Relaxed structures: HfZr2S5Se

In HfZr2S5Se, one Se atom in 4 was replaced by As, Br or Bi. All runs used one cell of 36 atoms, in which the atoms and the lattice relaxed.

As substituting for Se in HfZr2S5Se (P3m1), 1 in 4, spin-polarized, relaxed in PBE+D3(BJ) (GPAW) (doubtful):
{"group": "P3m1", "cell": {"a": 7.258, "c": 17.349}, "sites": [["As", "1a", 0, 0, 0.5729], ["Hf", "1c", "2/3", "1/3", 0.3314], ["Hf", "3d", 0.1667, 0.3335, 0.3298], ["S", "1a", 0, 0, 0.2466], ["S", "1a", 0, 0, 0.9168], ["S", "1b", "1/3", "2/3", 0.085], ["S", "1b", "1/3", "2/3", 0.4133], ["S", "1b", "1/3", "2/3", 0.7564], ["S", "3d", 0.3315, 0.1658, 0.4139], ["S", "3d", 0.3333, 0.1666, 0.085], ["S", "3d", 0.3357, 0.1678, 0.7565], ["S", "3d", 0.5, 0.0001, 0.9169], ["S", "3d", 0.5006, 0.0013, 0.247], ["Se", "3d", 0.5001, 0.0001, 0.5765], ["Zr", "1c", "2/3", "1/3", 0.0009], ["Zr", "1c", "2/3", "1/3", 0.673], ["Zr", "3d", 0.1657, 0.3313, 0.6746], ["Zr", "3d", 0.1667, 0.3333, 0.001]]}

Br substituting for Se in HfZr2S5Se (P3m1), 1 in 4, spin-polarized, relaxed in PBE+D3(BJ) (GPAW):
{"group": "P3m1", "cell": {"a": 7.266, "c": 17.42}, "sites": [["Br", "1a", 0, 0, 0.5747], ["Hf", "1c", "2/3", "1/3", 0.3285], ["Hf", "3d", 0.1667, 0.3335, 0.3291], ["S", "1a", 0, 0, 0.2464], ["S", "1a", 0, 0, 0.917], ["S", "1b", "1/3", "2/3", 0.0844], ["S", "1b", "1/3", "2/3", 0.4124], ["S", "1b", "1/3", "2/3", 0.7596], ["S", "3d", 0.0003, 0.5002, 0.2462], ["S", "3d", 0.3299, 0.1649, 0.7563], ["S", "3d", 0.3333, 0.1666, 0.0845], ["S", "3d", 0.3341, 0.1671, 0.4122], ["S", "3d", 0.5001, 0.0002, 0.917], ["Se", "3d", 0.0018, 0.5009, 0.5787], ["Zr", "1c", "2/3", "1/3", 0.0008], ["Zr", "1c", "2/3", "1/3", 0.6747], ["Zr", "3d", 0.1666, 0.3332, 0.0007], ["Zr", "3d", 0.1708, 0.3416, 0.6757]]}

Bi substituting for Se in HfZr2S5Se (P3m1), 1 in 4, relaxed in PBE+D3(BJ) (GPAW):
{"group": "P3m1", "cell": {"a": 7.223, "c": 17.724}, "sites": [["Bi", "1a", 0, 0, 0.5553], ["Hf", "1c", "2/3", "1/3", 0.3262], ["Hf", "3d", 0.1672, 0.3344, 0.3245], ["S", "1a", 0, 0, 0.2434], ["S", "1a", 0, 0, 0.9188], ["S", "1b", "1/3", "2/3", 0.0845], ["S", "1b", "1/3", "2/3", 0.4078], ["S", "1b", "1/3", "2/3", 0.7651], ["S", "3d", 0.3322, 0.1661, 0.4079], ["S", "3d", 0.3331, 0.1666, 0.0847], ["S", "3d", 0.3351, 0.1675, 0.7607], ["S", "3d", 0.5002, 0.0004, 0.9188], ["S", "3d", 0.5006, 0.0013, 0.2432], ["Se", "3d", 0.0022, 0.5011, 0.5818], ["Zr", "1c", "2/3", "1/3", 0.0019], ["Zr", "1c", "2/3", "1/3", 0.6765], ["Zr", "3d", 0.1666, 0.3332, 0.0017], ["Zr", "3d", 0.1697, 0.3393, 0.6836]]}
